Relaxed structures: Rb2MgF4

In Rb2MgF4, one Mg atom in 5 was replaced by Na or Au. All runs used one cell of 35 atoms, in which the atoms and the lattice relaxed.

Na substituting for Mg in Rb2MgF4 (I4/mmm), 1 in 5, spin-polarized, relaxed in PBEsol (Quantum ESPRESSO):
{"group": "I4/m", "cell": {"a": 9.2, "c": 13.794}, "sites": [["F", "4c", 0, 0.5, 0], ["F", "4e", 0, 0, 0.1653], ["F", "8h", 0.1013, 0.8029, 0.5], ["F", "8h", 0.1082, 0.784, 0], ["F", "16i", 0.0924, 0.2997, 0.3546], ["Mg", "8h", 0.0927, 0.2988, 0.5], ["Na", "2a", 0, 0, 0], ["Rb", "4e", 0, 0, 0.3566], ["Rb", "16i", 0.0983, 0.2952, 0.1453]]}

Au substituting for Mg in Rb2MgF4 (I4/mmm), 1 in 5, spin-polarized, relaxed in PBEsol (Quantum ESPRESSO):
{"group": "I4/m", "cell": {"a": 9.335, "c": 13.562}, "sites": [["Au", "2a", 0, 0, 0], ["F", "4c", 0, 0.5, 0], ["F", "4e", 0, 0, 0.1537], ["F", "8h", 0.1012, 0.8049, 0.5], ["F", "8h", 0.112, 0.7777, 0], ["F", "16i", 0.0896, 0.2967, 0.3524], ["Mg", "8h", 0.0893, 0.2959, 0.5], ["Rb", "4e", 0, 0, 0.3546], ["Rb", "16i", 0.1006, 0.3018, 0.1454]]}
